Relaxed structures: GaAlAs2

In GaAlAs2, one As atom in 16 (site 4 of 4) was replaced by Si, S or Se. All runs used one cell of 32 atoms, in which the atoms and the lattice relaxed.

GaAlAs2 (P1), relaxed in r2SCAN (VASP):
32
Lattice="5.4409 -2.0061 6.8359 6.6523 6.0176 -0.0021 -7.8641 2.0061 6.84" pbc="T T T"
Al 6.65 6.017 0
As 0.605 2.006 1.279
Al 3.022 2.006 1.711
As 3.628 4.012 2.986
Ga -0.604 2.007 3.419
Ga 6.049 4.012 3.417
As -0.001 0.001 4.704
As 6.651 2.007 4.702
As -0.002 4.013 4.704
Ga 2.419 -0.001 5.123
Ga -4.234 2.005 5.125
Ga 2.419 4.011 5.123
As 3.021 2.005 6.412
As -3.631 4.012 6.414
As 9.674 4.011 6.41
As 3.021 6.017 6.412
Al 5.438 2.006 6.838
Al -1.214 4.012 6.84
Al 5.438 6.017 6.838
As -0.607 2.006 8.117
As 6.046 4.012 8.115
As -0.607 6.018 8.117
Al 1.81 2.005 8.549
Al 8.463 4.011 8.547
Al 1.81 6.017 8.549
As 2.417 0 9.824
As -4.236 2.006 9.826
As 2.417 4.012 9.824
Ga -1.815 2.007 10.257
Ga 4.837 4.012 10.255
As -1.213 0.001 11.542
Ga 1.207 4.011 11.961

Si substituting for As (site 4 of 4) in GaAlAs2 (P1), 1 in 16, relaxed in r2SCAN (VASP):
32
Lattice="5.4613 -2.008 6.8504 6.653 6.0276 0.0186 -7.8372 2.0023 6.8079" pbc="T T T"
As 0.614 2.008 1.277
Al 3.043 2.004 1.702
As 3.635 4.017 2.985
Ga -0.603 2.01 3.422
Ga 6.055 4.021 3.428
As 0.017 0 4.696
As 6.673 2.021 4.706
As 0.018 4.016 4.696
Ga 2.434 -0.006 5.136
Ga 2.434 4.018 5.132
Ga -4.212 2.067 5.154
As 3.043 2.008 6.41
Si -3.595 4.014 6.378
As 9.689 4.011 6.42
As 3.042 6.03 6.397
Al -1.2 0.003 6.837
Al 5.463 2.006 6.844
Al -1.218 4.014 6.85
Al 12.105 4.019 6.868
As -0.562 2.002 8.11
As 6.07 4.015 8.122
As -0.559 6.029 8.103
Al 1.852 6.028 8.548
Al 1.847 2 8.561
Al 8.488 4.018 8.562
As 2.446 -0.012 9.829
As -4.192 2.005 9.807
As 2.439 4.019 9.821
Ga -1.775 2.001 10.253
Ga 4.852 4.012 10.263
As -1.168 -0.018 11.52
Ga 1.256 3.951 11.995

Si substituting for As (site 4 of 4) in GaAlAs2 (P1), 1 in 16, relaxed in PBEsol (GPAW):
32
Lattice="5.4768 -2.0141 6.8678 6.671 6.0435 0.0186 -7.8577 2.0066 6.8231" pbc="T T T"
As 0.617 2.013 1.28
Al 3.051 2.009 1.701
As 3.642 4.027 2.988
Ga -0.605 2.014 3.43
Ga 6.069 4.031 3.433
As 0.016 -0.002 4.71
As 6.69 2.027 4.719
As 0.018 4.026 4.712
Ga 2.442 -0.006 5.149
Ga 2.442 4.028 5.145
Ga -4.223 2.071 5.165
As 3.054 2.013 6.428
Si -3.599 4.024 6.403
As 9.718 4.019 6.436
As 3.053 6.048 6.413
Al -1.203 0.002 6.855
Al 5.479 2.009 6.862
Al -1.221 4.025 6.866
Al 12.137 4.029 6.887
As -0.56 2.008 8.127
As 6.088 4.025 8.139
As -0.556 6.044 8.119
Al 1.854 2.002 8.581
Al 8.512 4.027 8.581
Al 1.859 6.045 8.567
As -4.204 2.012 9.827
As 2.444 4.029 9.841
As 2.451 -0.015 9.852
Ga -1.778 2.004 10.277
Ga 4.865 4.019 10.287
As -1.171 -0.02 11.549
Ga 1.26 3.959 12.022

S substituting for As (site 4 of 4) in GaAlAs2 (P1), 1 in 16, relaxed in r2SCAN (VASP):
32
Lattice="5.4393 -2.0279 6.8227 6.6131 6.0422 0.0157 -7.8271 2.0448 6.804" pbc="T T T"
Al 0.009 0 0.012
As 0.641 2.021 1.251
Al 3.05 2.02 1.692
As 3.606 4.033 2.971
Ga -0.568 2.015 3.403
Ga 6.022 4.02 3.444
As 0.01 0 4.683
As 6.625 1.987 4.708
As -0.041 4.039 4.695
Ga 2.424 0.017 5.1
Ga -4.2 1.965 5.092
Ga 2.386 4.023 5.122
As 3.018 2.019 6.396
S -3.598 4.056 6.415
As 9.652 4.05 6.42
As 3.007 6.03 6.413
Al 5.426 2.015 6.842
Al -1.249 4.042 6.83
Al 5.422 6.041 6.833
As -0.619 2.032 8.074
As 6.033 4.033 8.102
As -0.638 6.054 8.086
Al 1.8 2.036 8.52
Al 1.781 6.042 8.539
Al 8.437 4.039 8.555
As 2.446 0.028 9.785
As -4.206 2.039 9.75
As 2.42 4.034 9.81
Ga -1.794 2.023 10.223
Ga 4.845 4.037 10.246
As -1.175 0.023 11.507
Ga 1.205 4.119 11.933

S substituting for As (site 4 of 4) in GaAlAs2 (P1), 1 in 16, relaxed in PBEsol (GPAW):
32
Lattice="5.4551 -2.0302 6.8442 6.63 6.0555 0.0193 -7.8407 2.0463 6.818" pbc="T T T"
Al 0.01 0 0.011
As 0.646 2.025 1.25
Al 3.059 2.025 1.694
As 3.615 4.04 2.98
Ga -0.566 2.02 3.407
Ga 6.04 4.029 3.456
As 0.011 0.002 4.696
As 6.644 1.992 4.726
As -0.038 4.048 4.708
Ga 2.433 0.015 5.116
Ga -4.199 1.982 5.115
Ga 2.394 4.033 5.139
As 3.03 2.022 6.416
S -3.607 4.062 6.419
As 9.68 4.059 6.447
As 3.021 6.043 6.437
Al -1.249 4.049 6.845
Al 5.443 2.02 6.864
Al 5.441 6.053 6.855
As -0.616 2.035 8.091
As 6.056 4.041 8.124
As -0.634 6.064 8.104
Al 1.807 2.043 8.542
Al 8.463 4.051 8.588
Al 1.787 6.05 8.565
As 2.455 0.033 9.812
As -4.213 2.039 9.769
As 2.43 4.04 9.84
Ga -1.793 2.025 10.248
Ga 4.865 4.049 10.274
As -1.167 0.023 11.54
Ga 1.219 4.115 11.977

Se substituting for As (site 4 of 4) in GaAlAs2 (P1), 1 in 16, relaxed in r2SCAN (VASP):
32
Lattice="5.4591 -2.0355 6.841 6.6356 6.0579 0.0149 -7.8547 2.0501 6.8208" pbc="T T T"
As 0.616 2.025 1.263
Al 3.008 2.025 1.776
As 3.617 4.056 2.991
Ga -0.584 2.012 3.422
Ga 6.039 4.033 3.445
As 0.014 -0.004 4.695
As 6.637 2.003 4.713
As -0.017 4.049 4.692
Ga 2.433 0.014 5.131
Ga -4.239 1.922 5.068
Ga 2.407 4.033 5.144
As 3.031 2.022 6.416
Se -3.622 4.066 6.407
As 9.687 4.061 6.438
As 3.023 6.044 6.429
Al -7.845 2.048 6.828
Al 5.443 6.055 6.845
Al 5.444 2.019 6.86
Al -1.157 4.052 6.857
As -0.605 2.024 8.102
As 6.049 4.042 8.119
As -0.62 6.083 8.113
Al 1.814 2.031 8.546
Al 8.459 4.04 8.568
Al 1.799 6.073 8.558
As 2.451 0.011 9.801
As -4.218 2.04 9.8
As 2.424 4.051 9.815
Ga -1.795 2.032 10.249
Ga 4.849 4.041 10.265
As -1.194 0.012 11.526
Ga 1.19 4.178 11.923

Se substituting for As (site 4 of 4) in GaAlAs2 (P1), 1 in 16, relaxed in PBEsol (GPAW):
32
Lattice="5.4721 -2.0348 6.8587 6.6542 6.0699 0.0168 -7.8709 2.05 6.8366" pbc="T T T"
As 0.62 2.028 1.262
Al 3.016 2.03 1.779
As 3.627 4.064 3
Ga -0.583 2.017 3.426
Ga 6.057 4.042 3.456
As 0.015 -0.002 4.708
As 6.654 2.008 4.73
As -0.015 4.055 4.704
Ga 2.441 0.014 5.145
Ga -4.245 1.932 5.086
Ga 2.414 4.043 5.157
As 3.042 2.028 6.435
Se -3.632 4.071 6.417
As 9.715 4.07 6.462
As 3.035 6.055 6.451
Al -7.86 2.047 6.845
Al 5.459 2.026 6.88
Al -1.158 4.059 6.872
Al 5.461 6.067 6.863
As -0.605 2.026 8.119
As 6.07 4.052 8.139
As -0.618 6.092 8.133
Al 1.817 2.038 8.565
Al 8.482 4.053 8.594
Al 1.804 6.082 8.582
As 2.457 0.017 9.824
As -4.227 2.04 9.822
As 2.434 4.056 9.839
Ga -1.798 2.036 10.273
Ga 4.867 4.053 10.29
As -1.195 0.014 11.556
Ga 1.202 4.176 11.957
